Orthorhombic Co5Ga3 from first principles

The starting structure is a calculated one from the Alexandria database (agm002144126).

Structure relaxed by PBEsol in the program VASP. Also run on that structure: rMS-RPBEl (VASP). Relaxed separately: the machine-learned potential PET-OMat-S.

Computing times, on virtual CPUs of a shared Intel Xeon server
Method | k-points | One run
PBEsol (VASP) | 8×8×9 | not given
rMS-RPBEl (VASP) | 8×8×9 | not given
r2SCAN (GPAW) | 8×8×9 | 7.5 min on 8 CPUs
PET-OMat-S | n/a | under 1 s on 1 CPU
PBEsol+DMFT (w2dynamics) | 10×8×8 | not given
One run is the wall time to compute the 8-atom cell from scratch, at fixed geometry with those k-points, plus any analysis of its bands, orbitals and charges, which differs between methods. DMFT's k-points and times are for primitive cells, which can have fewer atoms, and one run covers its bands and all the iterations of its loop.

The anisotropy is the energy with the spins across an axis, as a mean over such directions, less that with them along it. Here that axis is the orthorhombic axis of 7.92 Å. It is the spin-orbit part alone, with no dipolar or shape energy, for a perfectly ordered crystal at 0 K, from the magnetic force theorem on a finer k-mesh than the one listed (in the first method, 14×14×16). In tests on 17 metals, PBEsol gave the measured sign for 16, but came within a factor of two for only 10. rMS-RPBEl is a regularised meta-GGA “made simple”, meant for molecules on metals. The spins were started parallel, and another order may lie lower.

data_Co5Ga3
_symmetry_space_group_name_H-M 'Cmmm'
_symmetry_Int_Tables_number 65
_cell_length_a 5.749
_cell_length_b 7.917
_cell_length_c 3.944
_cell_angle_alpha 90
_cell_angle_beta 90
_cell_angle_gamma 90
loop_
_atom_site_label
_atom_site_fract_x
_atom_site_fract_y
_atom_site_fract_z
Co1 0 0 0
Co2 0.25 0.25 0
Co3 0.2544 0 0.5
Ga1 0 0.5 0
Ga2 0 0.2396 0.5

Property | Method and value
Formation energy (eV/atom) | PBEsol gives −0.211, PET-OMat-S gives −0.175
Spin moment per atom (μB) | PBEsol gives 0.48, rMS-RPBEl gives 0.69
Volume per atom (Å³) | PBEsol gives 11.22, PET-OMat-S gives 11.75
Magnetocrystalline anisotropy (positive for an easy axis), in meV/atom | PBEsol gives 0.011

It has no band gap in PBEsol, and the states at the Fermi level are mainly Co d. Dynamical mean-field theory (PBEsol+DMFT in w2dynamics; U = 7.3 eV and J = 0.88 eV on Co d) describes the paramagnet at 600 K. Such results depend on U and J. The paramagnet is a metal whose quasiparticles are damped, so its mass enhancement is rough. It has a mass enhancement of 4.9 and unscreened d moments of up to 1.6 μB.

At 0 K, PET-OMat-S finds no imaginary vibration in a supercell of 64 atoms.